Orthorhombic Ni2Cu9As3 from first principles

The starting structure is that of Cu11Sb3 (Amm2), with the Cu on one of its sites replaced by Ni, and Sb replaced by As.

Method
VASP relaxed the atoms and the lattice in PBE, with PBE PAW potentials (Ni_pv, Cu, As), a 520 eV cutoff, Gaussian smearing of 0.1 eV and 6×6×6 k-points along the computed cell's own vectors. The spins are collinear and spin–orbit coupling is left out, so no moment has an orbital part. An atom's moment is the part within a sphere round it, so the atoms' moments needn't add up to the cell's.

Computing times, on virtual CPUs of a shared Intel Xeon server
Method | k-points | Work | Runs | Total CPU time
PBE (VASP) | 6×6×6 | 1 cell of 14 atoms, relaxed | 7 | 7.9 h
A total includes any relaxation, mostly from another method's geometry, and further runs for band edges, spin states, other properties or references, whose cells and meshes can differ.

The PBE formation energy is against the pure elements, each relaxed by the same method, and has no fitted corrections. In a test on known compounds, such values lay typically 0.05 eV per atom from measured enthalpies, and over 0.18 in one case of ten. It doesn't show whether the crystal is stable against other compounds.

Results
Net spin moment of the 14-atom cell: PBE gives 0.00 μB
Formation energy: PBE gives 0.010 eV/atom
Volume: PBE gives 12.74 Å³ per atom

In PBE the state given has no atom with a moment of 0.1 μB or more, and no gap or one of under 0.1 eV. Its spins started with sizes of 1.5 μB on Ni. The crystal was first relaxed from a start with parallel spins, and two other patterns of signs were then tried at that geometry. Both ended with much the same moments as the first. An order that wasn't tried may lie lower. The relaxation kept the symmetry of the atoms and their starting spins. Any distortions of under 0.02 Å were then averaged out.

Structure
The crystal is orthorhombic (Amm2). Its 14-atom cell in JSON:
{"lattice_angstrom": [[-4.1837, 0.0, 0.0], [0.0, 0.0, -4.6511], [0.0, -9.1671, -2.3255]], "species": ["Ni", "Ni", "Cu", "Cu", "Cu", "Cu", "Cu", "Cu", "Cu", "Cu", "Cu", "As", "As", "As"], "fractional": [[0.5, 0.0069, 0.2845], [0.5, 0.2914, 0.7155], [0.0, 0.8336, 0.0], [0.0, 0.2778, 0.1432], [0.0, 0.4209, 0.8568], [0.0, 0.1287, 0.427], [0.0, 0.5557, 0.573], [0.5, 0.58, 0.1482], [0.5, 0.7282, 0.8518], [0.5, 0.4429, 0.4332], [0.5, 0.876, 0.5668], [0.5, 0.1777, 0.0], [0.0, 0.7142, 0.2919], [0.0, 0.0061, 0.7081]]}

Spin moments in μB, in the same order of atoms:
PBE: 0.00 0.00 0.00 0.00 0.00 0.00 0.00 0.00 0.00 0.00 0.00 0.00 0.00 0.00